Computed properties of Zr4NiRu (I422)

This crystal was derived from Zr4FeCo (I422) by replacing Fe by Ni, then replacing Co by Ru.

Method
Our DFT code relaxed the cell in r2SCAN, with our DFT code's soft PAW datasets, plane waves to 500 eV, Gaussian smearing of 0.1 eV. A copy was also relaxed with the hybrid HSE06 (our DFT code), PBEsol (our DFT code) and the machine-learned potential MACE-MPA-0.

Computing times, on virtual CPUs of a shared AMD EPYC server
Method | k-points | One run
r2SCAN (our DFT code) | 9×9×9 | 84 s on 1 CPU
PBEsol (our DFT code) | 9×9×9 | 65 s on 1 CPU
mBEEF (VASP) | 9×9×9 | not given
r2SCAN+rVV10 (our DFT code) | 9×9×9 | 2.3 min on 2 CPUs
HSE06 (our DFT code) | 7×7×7 | 2.7 min on 6 CPUs
MACE-MPA-0 | n/a | under 1 s on 1 CPU
One run is the wall time to compute the 6-atom cell from scratch, at fixed geometry with those k-points, plus any analysis of its bands, orbitals and charges, which differs between methods.

The properties listed below are for a state with no moment on Ni. HSE06 tends to make a metal's bands too wide and its moments too large, so a GGA is often nearer to measurement. The density of states is a broadened average over interpolated bands, and can be 20% or more from the value at the Fermi level itself.

Structure
The crystal is tetragonal (I422). Its primitive cell in fractional coordinates:
a, b, c = 5.341, 5.341, 5.341 Å; α, β, γ = 106.13°, 106.13°, 116.39°
Ni 0 0 0
Ru 0.5 0.5 0
Zr 0.0772 0.5772 0.1544
Zr 0.5772 0.4228 0.5
Zr 0.4228 0.9228 0.8456
Zr 0.9228 0.0772 0.5

Stability
At 0 K, r2SCAN finds no imaginary vibration at the zone centre.

Properties
Property | r2SCAN | HSE06 | PBEsol | MACE-MPA-0
Formation energy (eV/atom) | −0.350 | −0.357 | −0.347 | −0.353
Volume per atom (Å³) | 19.33 | 19.28 | 18.56 | 19.40
Bulk modulus (GPa) | n/a | 130 | 127 | 123
Density of states at E_F (states/eV per atom) | 1.17 | 0.86 | 1.35 | n/a
Shear modulus (GPa) | n/a | n/a | 19 | 31
Debye temperature from elasticity (K) | n/a | n/a | 198 | 255
Highest phonon at Γ (cm⁻¹) | 206 | 206 | 214 | 200

It has no band gap in r2SCAN, and the states at the Fermi level are mainly Zr d. It has none in HSE06 either.